Computed properties of Ta4ReSe10 (Cm)

Ta4ReSe10 was modelled from Ta4MoSe10 (Cm) by replacing Mo by Re.

How was it computed?
The geometry is from r2SCAN+D3(BJ) (our DFT code, 500 eV cutoff) under symmetry constraints. Single-point runs followed with the hybrid HSE06+D3(BJ) (our DFT code) and the hybrid HSE03 (our DFT code). Values from rVV10 (our DFT code) follow a separate relaxation.

Computing times, on virtual CPUs of a shared AMD EPYC server
Method | k-points | One run
r2SCAN+D3(BJ) (our DFT code) | 9×9×3 | 2.7 min on 4 CPUs
r2SCAN+D3(BJ) (VASP) | 9×9×3 | not given
rVV10 (our DFT code) | 9×9×3 | 3 min on 2 CPUs
r2SCAN (our DFT code) | 9×9×3 | 3.6 min on 2 CPUs
HSE06+D3(BJ) (our DFT code) | 9×9×3 | 3.1 min on 16 CPUs
HSE03 (our DFT code) | 9×9×3 | 4.2 min on 16 CPUs
One run is the wall time to compute the 15-atom cell from scratch, at fixed geometry with those k-points, plus any analysis of its bands, orbitals and charges, which differs between methods.

HSE06+D3(BJ) tends to make a metal's bands too wide and its moments too large, so a GGA is often nearer to measurement. HSE03 tends to make a metal's bands too wide and its moments too large, so a GGA is often nearer to measurement. HSE03 is the screened hybrid HSE with about the range that was first printed for it, which is shorter than HSE06's. The density of states is a broadened average over interpolated bands, and can be 20% or more from the value at the Fermi level itself.

Where are the atoms?
data_Ta4ReSe10
_symmetry_space_group_name_H-M 'Cm'
_symmetry_Int_Tables_number 8
_cell_length_a 18.784
_cell_length_b 3.412
_cell_length_c 10.171
_cell_angle_alpha 90
_cell_angle_beta 97.47
_cell_angle_gamma 90
loop_
_atom_site_label
_atom_site_fract_x
_atom_site_fract_y
_atom_site_fract_z
Se1 0.1317 0 0.9913
Se2 0.1914 0 0.3628
Se3 0.3283 0 0.5996
Se4 0.3939 0 0.9564
Se5 0.5303 0 0.1943
Se6 0.5901 0 0.5625
Se7 0.7284 0 0.8029
Se8 0.7907 0 0.1536
Se9 0.932 0 0.3976
Se10 0.996 0 0.7549
Re1 0.5954 0 0.8102
Ta1 0.9977 0 0.0046
Ta2 0.1919 0 0.6171
Ta3 0.3918 0 0.2142
Ta4 0.7957 0 0.4087

What does the calculation predict?
Method | Formation energy (eV/atom) | Volume per atom (Å³) | Density of states within 0.4 eV of E_F (states/eV per atom)
r2SCAN+D3(BJ) | −0.854 | 21.55 | 0.40
HSE06+D3(BJ) | n/a | n/a | 0.31
rVV10 | −0.664 | 22.37 | 0.46
HSE03 | n/a | n/a | 0.34

It has no band gap in r2SCAN+D3(BJ), and the states at the Fermi level are mainly Ta d. It has none in HSE06+D3(BJ) or HSE03 either.